Computed properties of NbReGe2Si2 (Cm)

The starting structure is that of WSi2 (I4/mmm), with W replaced by equal parts of Nb and Re and half of the Si replaced by Ge in one ordered arrangement.

Method
GPAW relaxed the cell in PBEsol, with GPAW's PBE PAW data sets, plane waves to 500 eV, Gaussian smearing of 0.1 eV. A copy was also relaxed with the machine-learned potential MACE-MPA-0.

Computing times, on virtual CPUs of a shared server
Method | k-points | One run
PBEsol (GPAW) | 13×13×7 | 3.1 min on 8 CPUs
MACE-MPA-0 | n/a | under 1 s on 1 CPU
One run is the wall time to compute the 6-atom cell from scratch, at fixed geometry with those k-points, plus any analysis of its bands, orbitals and charges, which differs between methods.

The density of states is a broadened average over interpolated bands, and can be 20% or more from the value at the Fermi level itself.

Structure
The crystal is monoclinic (Cm). Its primitive cell in extended XYZ format, in Å:
6
Lattice="-1.6259 4.3593 -0.0005 1.6259 4.3593 -0.0005 0 -2.463 -6.0799" pbc="T T T"
Si 0 1.305 -4.051
Si 0 2.512 -1.056
Ge 0 3.77 -5.058
Ge 0 4.978 -2.02
Nb 0 6.241 -6.071
Re 0 7.448 -3.028

Properties
Formation energy (eV/atom): PBEsol gives −0.345, MACE-MPA-0 gives −0.252
Volume per atom (Å³): PBEsol gives 14.37, MACE-MPA-0 gives 14.49
Bulk modulus (GPa): MACE-MPA-0 gives 174
Density of states at E_F (states/eV per atom): PBEsol gives 0.24

It has no band gap in PBEsol, and the states at the Fermi level are mainly Re d and Nb d.

Stability
At 0 K, MACE-MPA-0 finds no imaginary vibration in a supercell of 48 atoms.